Relaxed structures: Sc6Ga2N

Films of Sc6Ga2N with (111) faces were cut to different thicknesses. Each has the bulk's composition, and bare surfaces. Indices refer to the conventional cell of the ordered crystal (Fm-3m). The in-plane lattice was held at the bulk's, and all atoms relaxed.

Sc6Ga2N (Fm-3m), relaxed in r2SCAN+rVV10:
{"group": "Fm-3m", "cell": {"a": 8.749}, "sites": [["Ga", "8c", 0.25, 0.25, 0.25], ["N", "4a", 0, 0, 0], ["Sc", "24e", 0, 0, 0.2464]]}

The (111) surface of Sc6Ga2N (Fm-3m), 5.0 Å film, relaxed in r2SCAN:
9
Lattice="6.2049 0 0 -3.1025 5.3736 0 0 0 15.5082" pbc="T T F"
Sc -1.513 2.709 6.44
Sc 1.513 2.709 6.44
Sc 0 5.329 6.44
Ga 0 0 6.719
N 0 3.582 7.754
Ga 3.102 1.791 8.789
Sc 0 1.836 9.068
Sc -1.513 4.456 9.068
Sc 1.513 4.456 9.068

The (111) surface of Sc6Ga2N (Fm-3m), 5.0 Å film, relaxed in PBEsol:
9
Lattice="6.1439 0 0 -3.0719 5.3207 0 0 0 15.5082" pbc="T T F"
Sc -1.495 2.684 6.454
Sc 1.495 2.684 6.454
Sc 0 5.274 6.454
Ga 0 0 6.728
N 0 3.547 7.754
Ga 3.072 1.774 8.78
Sc 0 1.82 9.055
Sc -1.495 4.411 9.055
Sc 1.495 4.411 9.055

The (111) surface of Sc6Ga2N (Fm-3m), 5.0 Å film, relaxed in r2SCAN+rVV10:
9
Lattice="6.1862 0 0 -3.0931 5.3574 0 0 0 15.5082" pbc="T T F"
Sc -1.51 2.7 6.441
Sc 1.51 2.7 6.441
Sc 0 5.315 6.441
Ga 0 0 6.72
N 0 3.572 7.754
Ga 3.093 1.786 8.788
Sc 0 1.828 9.067
Sc -1.51 4.443 9.067
Sc 1.51 4.443 9.067

The (111) surface of Sc6Ga2N (Fm-3m), 10.0 Å film, relaxed in r2SCAN:
18
Lattice="6.2049 0 0 -3.1025 5.3736 0 0 0 20.5245" pbc="T T F"
Sc -1.521 2.705 6.388
Sc 1.521 2.705 6.388
Sc 0 5.338 6.388
Ga 0 0 6.637
N 0 3.582 7.73
Sc 0 1.821 8.959
Ga 3.102 1.791 8.969
Sc -1.526 4.463 8.959
Sc 1.526 4.463 8.959
Sc 1.577 0.91 11.565
Sc 4.628 0.91 11.565
Ga 0 3.582 11.556
Sc 3.102 3.553 11.565
N 3.102 1.791 12.794
Ga 0 0 13.887
Sc 3.102 0.035 14.136
Sc 1.582 2.669 14.136
Sc 4.623 2.669 14.136

The (111) surface of Sc6Ga2N (Fm-3m), 10.0 Å film, relaxed in PBEsol:
18
Lattice="6.1439 0 0 -3.0719 5.3207 0 0 0 20.5245" pbc="T T F"
Sc -1.507 2.677 6.45
Sc 1.507 2.677 6.45
Sc 0 5.287 6.45
Ga 0 0 6.664
N 0 3.547 7.751
Sc 0 1.804 8.981
Ga 3.072 1.774 8.973
Sc -1.51 4.419 8.981
Sc 1.51 4.419 8.981
Sc 1.562 0.902 11.543
Sc 4.582 0.902 11.543
Sc 3.072 3.517 11.543
Ga 0 3.547 11.552
N 3.072 1.774 12.773
Ga 0 0 13.861
Sc 3.072 0.034 14.075
Sc 1.565 2.643 14.075
Sc 4.579 2.643 14.075

The (111) surface of Sc6Ga2N (Fm-3m), 10.0 Å film, relaxed in r2SCAN+rVV10:
18
Lattice="6.1862 0 0 -3.0931 5.3574 0 0 0 20.5245" pbc="T T F"
Sc -1.518 2.695 6.396
Sc 1.518 2.695 6.396
Sc 0 5.324 6.396
Ga 0 0 6.645
N 0 3.572 7.734
Sc 0 1.814 8.965
Ga 3.093 1.786 8.972
Sc -1.522 4.451 8.965
Sc 1.522 4.451 8.965
Sc 1.571 0.907 11.56
Sc 4.615 0.907 11.56
Sc 3.093 3.544 11.56
Ga 0 3.572 11.552
N 3.093 1.786 12.79
Ga 0 0 13.879
Sc 3.093 0.033 14.129
Sc 1.575 2.662 14.129
Sc 4.611 2.662 14.129

The (111) surface of Sc6Ga2N (Fm-3m), 15.0 Å film, relaxed in r2SCAN:
27
Lattice="6.2049 0 0 -3.1025 5.3736 0 0 0 25.5409" pbc="T T F"
Sc -1.521 2.704 6.369
Sc 1.521 2.704 6.369
Sc 0 5.339 6.369
Ga 0 0 6.616
N 0 3.582 7.707
Sc 0 1.821 8.941
Ga 3.102 1.791 8.944
Sc -1.526 4.463 8.941
Sc 1.526 4.463 8.941
Sc 1.575 0.909 11.527
Sc 4.63 0.909 11.527
Ga 0 3.582 11.5
Sc 3.102 3.555 11.527
N 3.102 1.791 12.77
Ga 0 0 14.041
Sc 3.102 0.027 14.014
Sc 1.575 2.673 14.014
Sc 4.63 2.673 14.014
Sc 0 1.762 16.6
Ga 3.102 1.791 16.597
Sc -1.577 4.493 16.6
Sc 1.577 4.493 16.6
N 0 0 17.834
Ga 0 3.582 18.925
Sc 1.521 0.878 19.172
Sc 4.684 0.878 19.172
Sc 3.102 3.617 19.172

The (111) surface of Sc6Ga2N (Fm-3m), 15.0 Å film, relaxed in PBEsol:
27
Lattice="6.1439 0 0 -3.0719 5.3207 0 0 0 25.5409" pbc="T T F"
Sc -1.507 2.677 6.453
Sc 1.507 2.677 6.453
Sc 0 5.287 6.453
Ga 0 0 6.667
N 0 3.547 7.753
Sc 0 1.804 8.988
Ga 3.072 1.774 8.973
Sc -1.51 4.419 8.988
Sc 1.51 4.419 8.988
Sc 1.559 0.9 11.539
Sc 4.585 0.9 11.539
Ga 0 3.547 11.514
Sc 3.072 3.521 11.539
N 3.072 1.774 12.77
Ga 0 0 14.027
Sc 3.072 0.026 14.001
Sc 1.559 2.647 14.001
Sc 4.585 2.647 14.001
Sc 0 1.743 16.553
Ga 3.072 1.774 16.568
Sc -1.562 4.449 16.553
Sc 1.562 4.449 16.553
N 0 0 17.788
Ga 0 3.547 18.874
Sc 1.507 0.87 19.088
Sc 4.637 0.87 19.088
Sc 3.072 3.581 19.088

The (111) surface of Sc6Ga2N (Fm-3m), 15.0 Å film, relaxed in r2SCAN+rVV10:
27
Lattice="6.1862 0 0 -3.0931 5.3574 0 0 0 25.5409" pbc="T T F"
Sc -1.518 2.695 6.383
Sc 1.518 2.695 6.383
Sc 0 5.325 6.383
Ga 0 0 6.63
N 0 3.572 7.718
Sc 0 1.814 8.953
Ga 3.093 1.786 8.954
Sc -1.522 4.451 8.953
Sc 1.522 4.451 8.953
Sc 1.568 0.905 11.529
Sc 4.618 0.905 11.529
Sc 3.093 3.547 11.529
Ga 0 3.572 11.504
N 3.093 1.786 12.77
Ga 0 0 14.037
Sc 3.093 0.025 14.012
Sc 1.568 2.666 14.012
Sc 4.618 2.666 14.012
Sc 0 1.758 16.588
Ga 3.093 1.786 16.587
Sc -1.571 4.479 16.588
Sc 1.571 4.479 16.588
N 0 0 17.823
Ga 0 3.572 18.91
Sc 1.518 0.877 19.158
Sc 4.668 0.877 19.158
Sc 3.093 3.604 19.158

The (111) surface of Sc6Ga2N (Fm-3m), 20.1 Å film, relaxed in r2SCAN:
36
Lattice="6.2049 0 0 -3.1025 5.3736 0 0 0 30.5573" pbc="T T F"
Sc -1.521 2.704 6.344
Sc 1.521 2.704 6.344
Sc 0 5.338 6.344
Ga 0 0 6.592
N 0 3.582 7.683
Sc 0 1.821 8.917
Ga 3.102 1.791 8.92
Sc -1.525 4.463 8.917
Sc 1.525 4.463 8.917
Sc 1.575 0.909 11.504
Sc 4.63 0.909 11.504
Ga 0 3.582 11.477
Sc 3.102 3.555 11.504
N 3.102 1.791 12.745
Ga 0 0 14.015
Sc 3.102 0.027 13.993
Sc 1.575 2.673 13.993
Sc 4.63 2.673 13.993
Ga 3.102 1.791 16.542
Sc 0 1.764 16.564
Sc -1.575 4.492 16.564
Sc 1.575 4.492 16.564
N 0 0 17.813
Sc 1.528 0.882 19.054
Sc 4.677 0.882 19.054
Ga 0 3.582 19.08
Sc 3.102 3.61 19.054
Ga 0 0 21.638
Sc -1.525 2.702 21.641
Sc 1.525 2.702 21.641
Sc 0 5.343 21.641
N 0 3.582 22.874
Ga 3.102 1.791 23.966
Sc 0 1.826 24.213
Sc -1.521 4.46 24.213
Sc 1.521 4.46 24.213

The (111) surface of Sc6Ga2N (Fm-3m), 20.1 Å film, relaxed in PBEsol:
36
Lattice="6.1439 0 0 -3.0719 5.3207 0 0 0 30.5573" pbc="T T F"
Sc -1.507 2.677 6.453
Sc 1.507 2.677 6.453
Sc 0 5.287 6.453
Ga 0 0 6.667
N 0 3.547 7.754
Sc 0 1.804 8.988
Ga 3.072 1.774 8.972
Sc -1.509 4.419 8.988
Sc 1.509 4.419 8.988
Sc 1.559 0.9 11.54
Sc 4.585 0.9 11.54
Ga 0 3.547 11.515
Sc 3.072 3.521 11.54
N 3.072 1.774 12.77
Ga 0 0 14.026
Sc 3.072 0.026 14.006
Sc 1.559 2.647 14.006
Sc 4.585 2.647 14.006
Ga 3.072 1.774 16.531
Sc 0 1.747 16.551
Sc -1.559 4.447 16.551
Sc 1.559 4.447 16.551
N 0 0 17.787
Sc 1.513 0.874 19.017
Sc 4.631 0.874 19.017
Ga 0 3.547 19.042
Sc 3.072 3.573 19.017
Ga 0 0 21.585
Sc -1.509 2.676 21.57
Sc 1.509 2.676 21.57
Sc 0 5.29 21.57
N 0 3.547 22.803
Ga 3.072 1.774 23.89
Sc 0 1.807 24.104
Sc -1.507 4.417 24.104
Sc 1.507 4.417 24.104

The (111) surface of Sc6Ga2N (Fm-3m), 20.1 Å film, relaxed in r2SCAN+rVV10:
36
Lattice="6.1862 0 0 -3.0931 5.3574 0 0 0 30.5573" pbc="T T F"
Sc -1.518 2.695 6.366
Sc 1.518 2.695 6.366
Sc 0 5.325 6.366
Ga 0 0 6.614
N 0 3.572 7.701
Sc 0 1.814 8.936
Ga 3.093 1.786 8.937
Sc -1.522 4.45 8.936
Sc 1.522 4.45 8.936
Sc 1.568 0.905 11.513
Sc 4.618 0.905 11.513
Sc 3.093 3.547 11.513
Ga 0 3.572 11.488
N 3.093 1.786 12.752
Ga 0 0 14.018
Sc 3.093 0.025 13.998
Sc 1.568 2.666 13.998
Sc 4.618 2.666 13.998
Ga 3.093 1.786 16.539
Sc 0 1.761 16.559
Sc -1.568 4.477 16.559
Sc 1.568 4.477 16.559
N 0 0 17.805
Sc 1.525 0.88 19.045
Sc 4.661 0.88 19.045
Sc 3.093 3.597 19.045
Ga 0 3.572 19.069
Ga 0 0 21.62
Sc -1.522 2.693 21.622
Sc 1.522 2.693 21.622
Sc 0 5.329 21.622
N 0 3.572 22.856
Ga 3.093 1.786 23.944
Sc 0 1.819 24.191
Sc -1.518 4.448 24.191
Sc 1.518 4.448 24.191
